Crystal record: Cu2GeSeTe2 (Cmc21)

The starting structure is a calculated one from the Alexandria database (agm004751151).

The DFT code relaxed the cell in r2SCAN, with the DFT code's soft PAW datasets, plane waves to 500 eV, Gaussian smearing of 0.1 eV. A copy was also relaxed with PBEsol.

Computing times, on virtual CPUs of a shared AMD EPYC server
Method | k-points | One run
r2SCAN | 5×5×5 | 2.8 min on 1 CPU
PBEsol | 5×5×5 | 1.8 min on 1 CPU
r2SCAN+rVV10 | 5×5×5 | 1.8 min on 1 CPU
One run is the wall time to compute the 12-atom cell from scratch, at fixed geometry with those k-points, plus any analysis of its bands, orbitals and charges, which differs between methods.

For the thermal conductivity, force constants were fitted to randomly displaced supercells, with k-meshes of their own, for the phonons' Boltzmann equation with three-phonon, four-phonon and isotope scattering. The crystal is perfect, ordered and at its 0 K volume, and conduction and scattering by electrons are left out. With r2SCAN or PBEsol, half of about 90 measured crystals came within a fifth and nine in ten within a factor of 2, not counting the softest and most anharmonic, for which no value is given. Where a gap was too narrow for Born charges, long-range dipole forces are left out, which in tests changed a value by up to about 10%. A random alloy can conduct several times less than an ordered one, and tens of times less if its masses differ widely. A learned potential lacks long-range dipole forces, and is typically 10 to 25% from DFT.

The crystal is orthorhombic (Cmc21). Its primitive cell in extended XYZ format, in Å:
12
Lattice="6.222 -3.5449 0 6.222 3.5449 0 0 0 6.8097" pbc="T T T"
Cu 8.189 2.303 6.809
Cu 4.255 -2.303 3.404
Cu 4.255 2.303 6.809
Cu 8.189 -2.303 3.404
Ge 6.222 1.128 3.419
Ge 6.222 -1.128 0.014
Se 6.222 1.207 5.979
Se 6.222 -1.207 2.574
Te 2.104 -1.18 2.554
Te 10.34 1.18 5.959
Te 10.34 -1.18 2.554
Te 2.104 1.18 5.959

Method | Formation energy (eV/atom) | Volume per atom (Å³) | Mean lattice thermal conductivity at 300 K (W/(m K)) | Bulk modulus (GPa)
r2SCAN | −0.143 | 25.03 | 5.40 | n/a
PBEsol | −0.079 | 24.47 | 4.97 | 61

It has no band gap in r2SCAN, and the states at the Fermi level are mainly Te p and Cu d. The machine-learned potential PET-OMat-S disagrees on the mean lattice thermal conductivity at 300 K, giving 3.30 W/(m K).

At 0 K, r2SCAN finds no imaginary vibration at the zone centre.